Relaxed structures: TlInSe2

In TlInSe2, every Se atom was replaced by S or Te. Each began in the structure of TlInSe2, and the atoms and the lattice relaxed within its symmetry.

TlInSe2 (I4/mcm), relaxed in LDA (CP2K):
{"group": "I4/mcm", "cell": {"a": 7.899, "c": 6.759}, "sites": [["In", "4b", 0, 0.5, 0.25], ["Se", "8h", 0.1778, 0.3222, 0], ["Tl", "4a", 0, 0, 0.25]]}

TlInS2 (I4/mcm), relaxed in r2SCAN (VASP):
{"group": "I4/mcm", "cell": {"a": 7.9, "c": 6.699}, "sites": [["In", "4b", 0, 0.5, 0.25], ["S", "8h", 0.166, 0.334, 0], ["Tl", "4a", 0, 0, 0.25]]}

TlInS2 (I4/mcm), relaxed in LDA (CP2K):
{"group": "I4/mcm", "cell": {"a": 7.635, "c": 6.574}, "sites": [["In", "4b", 0, 0.5, 0.25], ["S", "8h", 0.1722, 0.3278, 0], ["Tl", "4a", 0, 0, 0.25]]}

TlInTe2 (I4/mcm), relaxed in LDA (CP2K):
{"group": "I4/mcm", "cell": {"a": 8.356, "c": 7.088}, "sites": [["In", "4b", 0, 0.5, 0.25], ["Te", "8h", 0.1848, 0.3152, 0], ["Tl", "4a", 0, 0, 0.25]]}

TlInTe2 (I4/mcm), held on the lattice of TlInSe2, relaxed in r2SCAN (VASP):
{"group": "I4/mcm", "cell": {"a": 8.178, "c": 6.905}, "sites": [["In", "4b", 0, 0.5, 0.25], ["Te", "8h", 0.1891, 0.3109, 0], ["Tl", "4a", 0, 0, 0.25]]}

TlInTe2 (I4/mcm), held on the lattice of TlInSe2, relaxed in PBEsol (VASP):
{"group": "I4/mcm", "cell": {"a": 7.987, "c": 6.814}, "sites": [["In", "4b", 0, 0.5, 0.25], ["Te", "8h", 0.196, 0.304, 0], ["Tl", "4a", 0, 0, 0.25]]}

TlInTe2 (I4/mcm), held on the lattice of TlInSe2, relaxed in LDA (CP2K):
{"group": "I4/mcm", "cell": {"a": 7.9, "c": 6.759}, "sites": [["In", "4b", 0, 0.5, 0.25], ["Te", "8h", 0.1966, 0.3034, 0], ["Tl", "4a", 0, 0, 0.25]]}
